Relaxed structures: WMo3S8

Biaxial strain was applied to WMo3S8 in the (010) plane. Positive strain is tensile. Indices refer to the conventional cell of the ordered crystal (Pmm2). On the hexagonal axes of the simpler crystal in which Mo and W aren't told apart, (010) is of the type {0001}. The atoms and the rest of the lattice relaxed, so that the only stress is the imposed one.

WMo3S8 (Pmm2), -0.75% biaxial strain in the (010) plane, relaxed in r2SCAN+D3(BJ) (VASP):
{"group": "Pmm2", "cell": {"a": 3.145, "b": 12.374, "c": 5.45}, "sites": [["Mo", "1a", 0, 0, 0.1667], ["Mo", "1c", 0.5, 0, 0.6667], ["Mo", "1d", 0.5, 0.5, 0.3323], ["S", "2g", 0, 0.1262, 0.8334], ["S", "2g", 0, 0.3734, 0.1663], ["S", "2h", 0.5, 0.1262, 0.3334], ["S", "2h", 0.5, 0.3736, 0.6669], ["W", "1b", 0, 0.5, 0.8344]]}

WMo3S8 (Pmm2), -0.75% biaxial strain in the (010) plane, relaxed in rev-vdW-DF2 (VASP):
{"group": "Pmm2", "cell": {"a": 3.144, "b": 12.38, "c": 5.448}, "sites": [["Mo", "1a", 0, 0, 0.1667], ["Mo", "1c", 0.5, 0, 0.6667], ["Mo", "1d", 0.5, 0.5, 0.3324], ["S", "2g", 0, 0.1273, 0.8335], ["S", "2g", 0, 0.3722, 0.1665], ["S", "2h", 0.5, 0.1273, 0.3334], ["S", "2h", 0.5, 0.3723, 0.6666], ["W", "1b", 0, 0.5, 0.8342]]}

WMo3S8 (Pmm2), +0.75% biaxial strain in the (010) plane, relaxed in r2SCAN+D3(BJ) (VASP):
{"group": "Pmm2", "cell": {"a": 3.193, "b": 12.305, "c": 5.532}, "sites": [["Mo", "1a", 0, 0, 0.1668], ["Mo", "1c", 0.5, 0, 0.6667], ["Mo", "1d", 0.5, 0.5, 0.3321], ["S", "2g", 0, 0.1256, 0.8335], ["S", "2g", 0, 0.374, 0.1659], ["S", "2h", 0.5, 0.1256, 0.3334], ["S", "2h", 0.5, 0.3742, 0.6671], ["W", "1b", 0, 0.5, 0.8345]]}

WMo3S8 (Pmm2), +0.75% biaxial strain in the (010) plane, relaxed in rev-vdW-DF2 (VASP):
{"group": "Pmm2", "cell": {"a": 3.191, "b": 12.304, "c": 5.53}, "sites": [["Mo", "1a", 0, 0, 0.1668], ["Mo", "1c", 0.5, 0, 0.6667], ["Mo", "1d", 0.5, 0.5, 0.3322], ["S", "2g", 0, 0.1268, 0.8335], ["S", "2g", 0, 0.3728, 0.1663], ["S", "2h", 0.5, 0.1268, 0.3334], ["S", "2h", 0.5, 0.3728, 0.6668], ["W", "1b", 0, 0.5, 0.8343]]}

WMo3S8 (Pmm2), +1.5% biaxial strain in the (010) plane, relaxed in r2SCAN+D3(BJ) (VASP):
{"group": "Pmm2", "cell": {"a": 3.216, "b": 12.271, "c": 5.574}, "sites": [["Mo", "1a", 0, 0, 0.1668], ["Mo", "1c", 0.5, 0, 0.6667], ["Mo", "1d", 0.5, 0.5, 0.332], ["S", "2g", 0, 0.1254, 0.8335], ["S", "2g", 0, 0.3743, 0.1658], ["S", "2h", 0.5, 0.1254, 0.3334], ["S", "2h", 0.5, 0.3745, 0.6673], ["W", "1b", 0, 0.5, 0.8345]]}

WMo3S8 (Pmm2), +1.5% biaxial strain in the (010) plane, relaxed in rev-vdW-DF2 (VASP):
{"group": "Pmm2", "cell": {"a": 3.215, "b": 12.267, "c": 5.571}, "sites": [["Mo", "1a", 0, 0, 0.1668], ["Mo", "1c", 0.5, 0, 0.6668], ["Mo", "1d", 0.5, 0.5, 0.3322], ["S", "2g", 0, 0.1266, 0.8335], ["S", "2g", 0, 0.373, 0.1661], ["S", "2h", 0.5, 0.1266, 0.3335], ["S", "2h", 0.5, 0.3731, 0.6669], ["W", "1b", 0, 0.5, 0.8344]]}

WMo3S8 (Pmm2), +1.5% biaxial strain in the (010) plane, other dimensions held, relaxed in r2SCAN+D3(BJ) (VASP):
{"group": "Pmm2", "cell": {"a": 3.216, "b": 12.345, "c": 5.574}, "sites": [["Mo", "1a", 0, 0, 0.1669], ["Mo", "1c", 0.5, 0, 0.6668], ["Mo", "1d", 0.5, 0.5, 0.3319], ["S", "2g", 0, 0.1247, 0.8336], ["S", "2g", 0, 0.375, 0.1657], ["S", "2h", 0.5, 0.1247, 0.3335], ["S", "2h", 0.5, 0.3752, 0.6672], ["W", "1b", 0, 0.5, 0.8344]]}

WMo3S8 (Pmm2), +1.5% biaxial strain in the (010) plane, other dimensions held, relaxed in rev-vdW-DF2 (VASP):
{"group": "Pmm2", "cell": {"a": 3.215, "b": 12.359, "c": 5.571}, "sites": [["Mo", "1a", 0, 0, 0.1668], ["Mo", "1c", 0.5, 0, 0.6668], ["Mo", "1d", 0.5, 0.5, 0.3321], ["S", "2g", 0, 0.1257, 0.8335], ["S", "2g", 0, 0.3739, 0.1661], ["S", "2h", 0.5, 0.1257, 0.3335], ["S", "2h", 0.5, 0.374, 0.6669], ["W", "1b", 0, 0.5, 0.8343]]}
